Computed properties of Al6In2Te2Se3S3 (P3m1)

This crystal was built from Ga8Te2Se3S3 (P3m1; itself made from GaSe by substitution) by replacing Ga by In, then replacing 75% of the In by Al in an ordered pattern.

How was it computed?
PBE+D3(BJ): plane-wave DFT (VASP), gave the structure
MACE-MPA-0+D3(BJ): machine-learned potential, relaxed for itself

Computing times, on virtual CPUs of a shared Intel Xeon (Granite Rapids) server
Method | k-points | One run
PBE+D3(BJ) (VASP) | 7×7×1 | 5.4 min on 1 CPU
MACE-MPA-0+D3(BJ) | n/a | under 1 s on 1 CPU
One run is the wall time to compute the 16-atom cell from scratch, at fixed geometry with those k-points, plus any analysis of its bands, orbitals and charges, which differs between methods.

Spin-orbit coupling is left out of the properties listed below, though the crystal holds Te. The formation energy's elemental references include the S8 molecule.

What does the calculation predict?
Property | PBE+D3(BJ) | MACE-MPA-0+D3(BJ)
Band gap (eV) | 0.78 | n/a
Formation energy (eV/atom) | −0.545 | −0.545
Volume per atom (Å³) | 25.86 | 26.43
Bulk modulus (GPa) | n/a | 29

In PBE+D3(BJ) the gap is indirect; the valence edge is mainly Se p and S p.

What is known of its stability?
At 0 K, PBE+D3(BJ) in our DFT code finds no imaginary vibration at the zone centre. Its PBE+D3(BJ) energy of mixing from In8Te2Se3S3 and Al8Te2Se3S3 in the P3m1 structure is +24 meV/atom.

Where are the atoms?
data_Al6In2Te2Se3S3
_symmetry_space_group_name_H-M 'P3m1'
_symmetry_Int_Tables_number 156
_cell_length_a 3.829
_cell_length_b 3.829
_cell_length_c 32.589
_cell_angle_alpha 90
_cell_angle_beta 90
_cell_angle_gamma 120
loop_
_atom_site_label
_atom_site_fract_x
_atom_site_fract_y
_atom_site_fract_z
S1 0 0 0.0912
S2 0.6667 0.3333 0.1819
S3 0.6667 0.3333 0.6627
In1 0.3333 0.6667 0.0539
Al1 0.3333 0.6667 0.4559
Al2 0 0 0.2101
Al3 0 0 0.2887
Al4 0.3333 0.6667 0.5344
Al5 0.3333 0.6667 0.9722
In2 0 0 0.7
Al6 0 0 0.7817
Se1 0 0 0.4214
Se2 0.6667 0.3333 0.3232
Se3 0 0 0.5689
Te1 0 0 0.9291
Te2 0.6667 0.3333 0.8248